Relaxed structures: AlN

In AlN, a fraction x of the Al atoms was replaced by In. Every composition used one cell of 16 atoms with 8 of these sites, and the atoms and the lattice relaxed.

Al3InN4 (P63mc), relaxed in PBEsol (VASP):
{"group": "P6_3mc", "cell": {"a": 6.418, "c": 5.191}, "sites": [["Al", "6c", 0.1626, 0.3253, 0.5007], ["In", "2b", "1/3", "2/3", 0.0004], ["N", "2b", "1/3", "2/3", 0.4192], ["N", "6c", 0.1536, 0.3072, 0.8661]]}

AlIn3N4 (P63mc), relaxed in PBEsol (VASP):
{"group": "P6_3mc", "cell": {"a": 6.841, "c": 5.552}, "sites": [["Al", "2b", "1/3", "2/3", 0.002], ["In", "6c", 0.1699, 0.3399, 0.5008], ["N", "2b", "1/3", "2/3", 0.3413], ["N", "6c", 0.18, 0.3601, 0.8914]]}
